Crystal record: MnCuCo4Sn2 (P4/mmm)

This crystal was modelled from MnCo2Sn (P4/mmm) by making a 1 + 1 superlattice of Mn and Cu (001) planes.

How was it computed?
The geometry is from PBEsol (our DFT code, 420 eV cutoff) under symmetry constraints. Single-point runs followed with r2SCAN+SOC (VASP). Values from the hybrid HSE06 (our DFT code) follow a separate relaxation.

Computing times, on virtual CPUs of a shared AMD EPYC server
Method | k-points | One run
PBEsol (our DFT code) | 9×9×6 | 77 s on 1 CPU
r2SCAN (our DFT code) | 9×9×6 | 68 s on 1 CPU
r2SCAN+SOC (VASP) | 9×9×6 | not given
HSE03 (our DFT code) | 9×9×6 | 73 s on 16 CPUs
HSE06 (our DFT code) | 9×9×6 | 74 s on 16 CPUs
PBEsol+DMFT (w2dynamics) | 10×10×6 | not given
One run is the wall time to compute the 8-atom cell from scratch, at fixed geometry with those k-points, plus any analysis of its bands, orbitals and charges, which differs between methods. DMFT's k-points and times are for primitive cells, which can have fewer atoms, and one run covers its bands and all the iterations of its loop.

The formation energy's elemental references include antiferromagnetic fcc Mn. HSE06 tends to make a metal's bands too wide and its moments too large, so a GGA is often nearer to measurement. The density of states is a broadened average over interpolated bands, and can be 20% or more from the value at the Fermi level itself. Bulk MnCuCo4Sn2 (1 + 1 superlattice) was computed with parallel spins. At its relaxed geometry under PBEsol, the lower of two antiparallel starts ends about 25 meV per magnetic atom higher, and no other order was tried.

Where are the atoms?
The crystal is tetragonal (P4/mmm). Its primitive cell in extended XYZ format, in Å:
8
Lattice="3.8669 0 0 0 3.8669 0 0 0 6.7753" pbc="T T T"
Cu 0 0 0
Mn 0 0 3.388
Co 0 1.933 1.723
Co 0 1.933 5.052
Co 1.933 0 1.723
Co 1.933 0 5.052
Sn 1.933 1.933 0
Sn 1.933 1.933 3.388

What does the calculation predict?
Formation energy (eV/atom): PBEsol gives 0.043
Spin moment per atom (μB): PBEsol gives 0.48, HSE06 gives 1.40, r2SCAN+SOC gives 0.96
Volume per atom (Å³): PBEsol gives 12.66
Bulk modulus (GPa): PBEsol gives 185
Density of states within 0.4 eV of E_F (states/eV per atom): PBEsol gives 1.02, HSE06 gives 0.33, r2SCAN+SOC gives 0.72

It has no band gap in PBEsol, and the states at the Fermi level are mainly Co d. It has none in HSE03 or HSE06 either. The machine-learned potential SevenNet-l3i5 disagrees on the bulk modulus, giving 136 GPa. Dynamical mean-field theory (PBEsol+DMFT in w2dynamics; U = 7.3 eV and J = 0.88 eV on Co d; U = 6 eV and J = 0.76 eV on Mn d) describes the paramagnet at 600 K. Such results depend on U and J. The paramagnet is a metal whose carriers scatter off the localised d electrons of Mn, so no mass enhancement is given. It has unscreened d moments of up to 3.1 μB.

What is known of its stability?
At 0 K, PBEsol finds no imaginary vibration at the zone centre. In PBEsol it is unstable against its elements.